Pt2S2SeTe (P3m1)

This crystal was modelled from Mo2S2SeTe (P3m1; itself made from Mo2S3Se by substitution) by replacing Mo by Pt.

We optimised the atoms and lattice with plane-wave PBE+D3(BJ) in GPAW, keeping the symmetry.

Computing times, on virtual CPUs of a shared Intel Xeon (Granite Rapids) server
Method | k-points | One run
PBE+D3(BJ) (GPAW) | 12×12×1 | not given
r2SCAN (our DFT code) | 12×12×1 | 47 s on 1 CPU
HSE06 (our DFT code) | 7×7×1 | 4.8 min on 2 CPUs
One run is the wall time to compute the 12-atom cell from scratch, at fixed geometry with those k-points, plus any analysis of its bands, orbitals and charges, which differs between methods.

The cell's proportions changed by 27% as it relaxed. A machine-learned potential finds that this structure, once disturbed, distorts and gains at least 160 meV per atom. The density of states is a broadened average over interpolated bands, and can be 20% or more from the value at the Fermi level itself.

Property | PBE+D3(BJ)
Volume per atom (Å³) | 19.98
Density of states within 0.4 eV of E_F (states/eV per atom) | 0.56

It has no band gap in PBE+D3(BJ), and the states at the Fermi level are mainly Pt d and S p.

data_Pt2S2SeTe
_symmetry_space_group_name_H-M 'P3m1'
_symmetry_Int_Tables_number 156
_cell_length_a 3.57
_cell_length_b 3.57
_cell_length_c 21.721
_cell_angle_alpha 90
_cell_angle_beta 90
_cell_angle_gamma 120
loop_
_atom_site_label
_atom_site_fract_x
_atom_site_fract_y
_atom_site_fract_z
S1 0 0 0.4418
S2 0 0 0.3153
S3 0 0 0.7999
S4 0.3333 0.6667 0.6875
Se1 0.3333 0.6667 0.0554
Se2 0.3333 0.6667 0.5566
Pt1 0.3333 0.6667 0.3816
Pt2 0 0 0.127
Pt3 0.3333 0.6667 0.8615
Pt4 0 0 0.6263
Te1 0.3333 0.6667 0.2063
Te2 0 0 0.9408